Relaxed structures: NiZnAl4

In NiZnAl4, one Zn atom in 4 was replaced by Ga, Ag or Cd. All runs used one cell of 24 atoms, in which the atoms and the lattice relaxed.

Ga substituting for Zn in NiZnAl4 (I422), 1 in 4, relaxed in PBEsol:
{"group": "I422", "cell": {"a": 8.564, "c": 9.602}, "sites": [["Al", "16k", 0.0912, 0.2496, 0.3746], ["Al", "16k", 0.0949, 0.2537, 0.8747], ["Ga", "2a", 0, 0, 0], ["Ni", "4c", 0, 0.5, 0], ["Ni", "4e", 0, 0, 0.2477], ["Zn", "2b", 0, 0, 0.5], ["Zn", "4d", 0, 0.5, 0.25]]}

Ag substituting for Zn in NiZnAl4 (I422), 1 in 4, relaxed in PBEsol:
{"group": "I422", "cell": {"a": 8.57, "c": 9.657}, "sites": [["Ag", "2a", 0, 0, 0], ["Al", "16k", 0.0918, 0.2512, 0.8726], ["Al", "16k", 0.0928, 0.2513, 0.3759], ["Ni", "4c", 0, 0.5, 0], ["Ni", "4e", 0, 0, 0.2589], ["Zn", "2b", 0, 0, 0.5], ["Zn", "4d", 0, 0.5, 0.25]]}

Cd substituting for Zn in NiZnAl4 (I422), 1 in 4, relaxed in PBEsol:
{"group": "I422", "cell": {"a": 8.612, "c": 9.685}, "sites": [["Al", "16k", 0.0911, 0.2508, 0.3753], ["Al", "16k", 0.0956, 0.2569, 0.8716], ["Cd", "2a", 0, 0, 0], ["Ni", "4c", 0, 0.5, 0], ["Ni", "4e", 0, 0, 0.2572], ["Zn", "2b", 0, 0, 0.5], ["Zn", "4d", 0, 0.5, 0.25]]}
